Relaxed structures: CsRbAgSb

In CsRbAgSb, every Ag atom was replaced by Li or Au. Each began in the structure of CsRbAgSb, and the atoms and the lattice relaxed within its symmetry.

CsRbAgSb (P21/m), relaxed in r2SCAN+rVV10 (our DFT code):
{"group": "P2_1/m", "cell": {"a": 6.619, "b": 6.537, "c": 7.472, "beta": 106.52}, "sites": [["Ag", "2a", 0, 0, 0], ["Cs", "2e", 0.4511, 0.75, 0.8282], ["Rb", "2e", 0.1937, 0.25, 0.4936], ["Sb", "2e", 0.229, 0.75, 0.2667]]}

CsRbAgSb (P21/m), relaxed in SCAN+rVV10 (VASP):
{"group": "P2_1/m", "cell": {"a": 6.6, "b": 6.651, "c": 7.438, "beta": 107.66}, "sites": [["Ag", "2a", 0, 0, 0], ["Cs", "2e", 0.4551, 0.75, 0.8328], ["Rb", "2e", 0.1917, 0.25, 0.4876], ["Sb", "2e", 0.2234, 0.75, 0.2654]]}

CsRbLiSb (P21/m), relaxed in r2SCAN+rVV10 (our DFT code):
{"group": "P2_1/m", "cell": {"a": 6.728, "b": 6.49, "c": 7.62, "beta": 104.82}, "sites": [["Cs", "2e", 0.4432, 0.75, 0.8088], ["Li", "2a", 0, 0, 0], ["Rb", "2e", 0.2106, 0.25, 0.5148], ["Sb", "2e", 0.2188, 0.75, 0.2545]]}

CsRbLiSb (P21/m), relaxed in SCAN+rVV10 (VASP):
{"group": "P2_1/m", "cell": {"a": 6.737, "b": 6.498, "c": 7.634, "beta": 104.84}, "sites": [["Cs", "2e", 0.4427, 0.75, 0.8094], ["Li", "2a", 0, 0, 0], ["Rb", "2e", 0.2112, 0.25, 0.5148], ["Sb", "2e", 0.2177, 0.75, 0.2539]]}

CsRbAuSb (P21/m), relaxed in PBEsol (our DFT code):
{"group": "P2_1/m", "cell": {"a": 6.52, "b": 6.908, "c": 7.23, "beta": 109.89}, "sites": [["Au", "2a", 0, 0, 0], ["Cs", "2e", 0.4747, 0.75, 0.8522], ["Rb", "2e", 0.1771, 0.25, 0.4685], ["Sb", "2e", 0.2245, 0.75, 0.2697]]}

CsRbAuSb (P21/m), relaxed in r2SCAN+rVV10 (our DFT code):
{"group": "P2_1/m", "cell": {"a": 6.426, "b": 6.953, "c": 7.38, "beta": 110.22}, "sites": [["Au", "2a", 0, 0, 0], ["Cs", "2e", 0.463, 0.75, 0.8551], ["Rb", "2e", 0.1847, 0.25, 0.4598], ["Sb", "2e", 0.2112, 0.75, 0.2726]]}

CsRbAuSb (P21/m), relaxed in SCAN+rVV10 (VASP):
{"group": "P2_1/m", "cell": {"a": 6.368, "b": 7.25, "c": 7.402, "beta": 113.05}, "sites": [["Au", "2a", 0, 0, 0], ["Cs", "2e", 0.458, 0.75, 0.8706], ["Rb", "2e", 0.1977, 0.25, 0.4485], ["Sb", "2e", 0.176, 0.75, 0.271]]}

CsRbAuSb (P21/m), held on the lattice of CsRbAgSb, relaxed in r2SCAN (our DFT code):
{"group": "P2_1/m", "cell": {"a": 6.709, "b": 6.649, "c": 7.52, "beta": 106.74}, "sites": [["Au", "2a", 0, 0, 0], ["Cs", "2e", 0.4582, 0.75, 0.8392], ["Rb", "2e", 0.1858, 0.25, 0.4752], ["Sb", "2e", 0.2203, 0.75, 0.2609]]}

CsRbAuSb (P21/m), held on the lattice of CsRbAgSb, relaxed in PBEsol (our DFT code):
{"group": "P2_1/m", "cell": {"a": 6.692, "b": 6.528, "c": 7.312, "beta": 106.68}, "sites": [["Au", "2a", 0, 0, 0], ["Cs", "2e", 0.4651, 0.75, 0.8374], ["Rb", "2e", 0.1803, 0.25, 0.4818], ["Sb", "2e", 0.231, 0.75, 0.2629]]}

CsRbAuSb (P21/m), held on the lattice of CsRbAgSb, relaxed in r2SCAN+rVV10 (our DFT code):
{"group": "P2_1/m", "cell": {"a": 6.619, "b": 6.537, "c": 7.471, "beta": 106.52}, "sites": [["Au", "2a", 0, 0, 0], ["Cs", "2e", 0.4539, 0.75, 0.8372], ["Rb", "2e", 0.187, 0.25, 0.4777], ["Sb", "2e", 0.2241, 0.75, 0.2639]]}

CsRbAuSb (P21/m), held on the lattice of CsRbAgSb, relaxed in SCAN+rVV10 (VASP):
{"group": "P2_1/m", "cell": {"a": 6.603, "b": 6.65, "c": 7.436, "beta": 107.65}, "sites": [["Au", "2a", 0, 0, 0], ["Cs", "2e", 0.4567, 0.75, 0.8419], ["Rb", "2e", 0.1861, 0.25, 0.4696], ["Sb", "2e", 0.2148, 0.75, 0.2613]]}
